KCoSiO4 (Cc)

The starting structure is that of KAlSiO4 (P31c), with Al replaced by Co.

Method
VASP relaxed the atoms and the lattice in PBE+U, with PBE PAW potentials (O, Si, K_sv, Co), a 520 eV cutoff, Gaussian smearing of 0.05 eV, U = 3.32 eV on Co d and 4×3×3 k-points along the computed cell's own vectors. r2SCAN was run once at that geometry, with no U, from the same starting spins. The spins are collinear and spin–orbit coupling is left out, so no moment has an orbital part. An atom's moment is the part within a sphere round it, so the atoms' moments needn't add up to the cell's. In a test, such moments on V to Ni lay typically 0.2 to 0.4 μB from measured ordered moments. In a test, a search of spin orders like the one below ended with antiparallel spins for three in four known antiferromagnets, and with parallel ones for seven in eight ferromagnets.

Computing times, on virtual CPUs of a shared server
Method | k-points | Work | Runs | Total CPU time
PBE+U (VASP) | 4×3×3 | 1 cell of 28 atoms, relaxed | 34 | 30 h
r2SCAN (VASP) | 4×3×3 | 1 cell of 28 atoms, fixed geometry | 1 | 1.7 h
A total includes any relaxation, mostly from another method's geometry, and further runs for band edges, spin states, other properties or references, whose cells and meshes can differ.

The PBE+U formation energy is against the pure elements, each relaxed by the same method but with no U on Co. It includes the fitted corrections of Wang et al. (2021) that the Materials Project uses: −0.687 eV for each O and −1.638 eV for each Co. In a test on known compounds, such values lay typically 0.05 eV per atom from measured enthalpies, and over 0.18 in one case of ten. It doesn't show whether the crystal is stable against other compounds.

Structure
The crystal is monoclinic (Cc). Its 28-atom cell in JSON:
{"lattice_angstrom": [[-5.3378, 0.0, 0.0662], [0.1127, 0.0, -8.9176], [0.0, -9.1555, 0.0]], "species": ["O", "O", "O", "O", "O", "O", "O", "O", "O", "O", "O", "O", "O", "O", "O", "O", "Si", "Si", "Si", "Si", "K", "K", "K", "K", "Co", "Co", "Co", "Co"], "fractional": [[0.4419, 0.238, 0.8033], [0.9419, 0.738, 0.6967], [0.8427, 0.4715, 0.8119], [0.8986, 0.4983, 0.5198], [0.3012, 0.5363, 0.6983], [0.8012, 0.0363, 0.8017], [0.3986, 0.9983, 0.9802], [0.3427, 0.9715, 0.6881], [0.9419, 0.238, 0.3033], [0.4419, 0.738, 0.1967], [0.3427, 0.4715, 0.3119], [0.3986, 0.4983, 0.0198], [0.8012, 0.5363, 0.1983], [0.3012, 0.0363, 0.3017], [0.8986, 0.9983, 0.4802], [0.8427, 0.9715, 0.1881], [0.4981, 0.0584, 0.8206], [0.9981, 0.5584, 0.6794], [0.9981, 0.0584, 0.3206], [0.4981, 0.5584, 0.1794], [0.0178, 0.2462, 0.9955], [0.0178, 0.7462, 0.0045], [0.5178, 0.2462, 0.4955], [0.5178, 0.7462, 0.5045], [0.9997, 0.9403, 0.6652], [0.4997, 0.4403, 0.8348], [0.4997, 0.9403, 0.1652], [0.9997, 0.4403, 0.3348]]}

Spin moments in μB, in the same order of atoms:
PBE+U: −0.15 0.15 −0.15 0.14 −0.16 0.16 −0.14 0.15 0.15 −0.15 0.15 −0.14 0.16 −0.16 0.14 −0.15 −0.01 0.01 0.01 −0.01 0.00 0.00 0.00 0.00 3.06 −3.06 −3.06 3.06
r2SCAN: 0.16 −0.16 0.17 −0.16 0.17 −0.17 0.16 −0.17 −0.16 0.16 −0.17 0.16 −0.17 0.17 −0.16 0.17 0.01 −0.01 −0.01 0.01 0.00 0.00 0.00 0.00 −3.01 3.01 3.01 −3.01

Results
Net spin moment of the 28-atom cell: PBE+U gives 0.00 μB, r2SCAN gives 0.01 μB
Formation energy: PBE+U gives −2.328 eV/atom
Volume: PBE+U gives 15.56 Å³ per atom

In PBE+U the state given has antiparallel spins that cancel, and a gap at the computed k-points. Its spins started with sizes of 4 μB on Co. The cell was doubled to hold this order. The crystal was first relaxed from a start with parallel spins, and two other patterns of signs were then tried at that geometry. The lower lay 242 meV per atom of Co below the first state, so it was relaxed in its turn and is the one given. The first had parallel spins, with a net moment of 16.00 μB for this cell. An order that wasn't tried may lie lower. The relaxation kept the symmetry of the atoms and their starting spins. Any distortions of under 0.02 Å were then averaged out. The crystal started in the space group P31c and ended in Cc. That change may belong to this one state at 0 K, and need not be seen in a sample.